Crystal record: CaLaBi (I4/mmm)

CaLaBi was modelled from Sr2Bi (I4/mmm) by replacing Sr by La, then making a 1 + 1 superlattice of La and Ca (110) planes.

How was it computed?
PBEsol: plane-wave DFT (VASP), gave the structure
PET-OMAD-S: machine-learned potential, relaxed for itself

Computing times, on virtual CPUs of a shared server
Method | k-points | One run
PBEsol (VASP) | 8×8×8 | 79 s on 4 CPUs
PET-OMAD-S | n/a | under 1 s on 1 CPU
One run is the wall time to compute the 6-atom cell from scratch, at fixed geometry with those k-points, plus any analysis of its bands, orbitals and charges, which differs between methods.

The density of states is a broadened average over interpolated bands, and can be 20% or more from the value at the Fermi level itself.

Where are the atoms?
data_CaLaBi
_symmetry_space_group_name_H-M 'I4/mmm'
_symmetry_Int_Tables_number 139
_cell_length_a 4.72
_cell_length_b 4.72
_cell_length_c 17.453
_cell_angle_alpha 90
_cell_angle_beta 90
_cell_angle_gamma 90
loop_
_atom_site_label
_atom_site_fract_x
_atom_site_fract_y
_atom_site_fract_z
Ca1 0 0.5 0
La1 0 0 0.3224
Bi1 0 0 0.1337

What does the calculation predict?
Formation energy (eV/atom): PBEsol gives −0.778, PET-OMAD-S gives −0.717
Volume per atom (Å³): PBEsol gives 32.40, PET-OMAD-S gives 32.76
Density of states within 0.4 eV of E_F (states/eV per atom): PBEsol gives 0.80

It has no band gap in PBEsol, and the states at the Fermi level are mainly La d and Ca d.

What is known of its stability?
At 0 K, PET-OMAD-S finds it unstable against strain.